Monoclinic MgCu2SnOSe3 from first principles

MgCu2SnOSe3 was built from MgAg2SiSSe3 (Cm) by replacing Si by Sn, then replacing Ag by Cu, then replacing S by O.

Our DFT code relaxed the cell in r2SCAN, with our DFT code's soft PAW datasets, plane waves to 500 eV, Gaussian smearing of 0.1 eV. That geometry also served for the hybrid HSE06 (VASP). A copy was also relaxed with PBEsol (our DFT code) and the machine-learned potential MACE-MPA-0.

Computing times, on virtual CPUs of a shared Intel Xeon server
Method | k-points | One run
r2SCAN (our DFT code) | 8×8×7 | 3.9 min on 2 CPUs
PBEsol (our DFT code) | 8×8×7 | 2.3 min on 2 CPUs
HSE06 (VASP) | 4×4×4 | not given
MACE-MPA-0 | n/a | under 1 s on 1 CPU
One run is the wall time to compute the 8-atom cell from scratch, at fixed geometry with those k-points, plus any analysis of its bands, orbitals and charges, which differs between methods.

The density of states is a broadened average over interpolated bands, and can be 20% or more from the value at the Fermi level itself.

The crystal is monoclinic (Cm). Its primitive cell in extended XYZ format, in Å:
8
Lattice="3.9142 -3.9204 0.0049 3.9142 3.9204 0.0049 -3.8733 0 5.3534" pbc="T T T"
Mg 1.719 0 2.319
Sn -1.707 0 2.542
O -0.017 0 1.387
Se 4.024 0 1.084
Se 1.996 -1.893 4.082
Se 1.996 1.893 4.082
Cu 3.914 -2.269 0.089
Cu 3.914 2.269 0.089

At 0 K, r2SCAN finds no imaginary vibration at the zone centre.

Property | r2SCAN | HSE06 | PBEsol | MACE-MPA-0
Band gap (eV) | 0.03 | 0.61 | 0.00 | n/a
Formation energy (eV/atom) | −0.749 | n/a | −0.637 | −0.693
Volume per atom (Å³) | 20.56 | n/a | 20.18 | 21.22
Bulk modulus (GPa) | n/a | n/a | 69 | 52
Density of states at E_F (states/eV per atom) | n/a | n/a | 0.09 | n/a
Shear modulus (GPa) | n/a | n/a | 20 | 18
Debye temperature from elasticity (K) | n/a | n/a | 237 | 229
Highest phonon at Γ (cm⁻¹) | 528 | n/a | 511 | 464